Relaxed structures: TaNbCo6

In TaNbCo6, every Nb atom was replaced by V or W. Each began in the structure of TaNbCo6, and the atoms and the lattice relaxed within its symmetry.

TaVCo6 (P-6m2), relaxed in PBEsol (GPAW):
{"group": "P-6m2", "cell": {"a": 5.033, "c": 4.046}, "sites": [["Co", "3j", 0.5089, 0.0177, 0], ["Co", "3k", 0.3398, 0.1699, 0.5], ["Ta", "1d", "1/3", "2/3", 0.5], ["V", "1a", 0, 0, 0]]}

TaWCo6 (P-6m2), relaxed in r2SCAN (VASP):
{"group": "P-6m2", "cell": {"a": 5.087, "c": 4.084}, "sites": [["Co", "3j", 0.5091, 0.0181, 0], ["Co", "3k", 0.3443, 0.1721, 0.5], ["Ta", "1d", "1/3", "2/3", 0.5], ["W", "1a", 0, 0, 0]]}
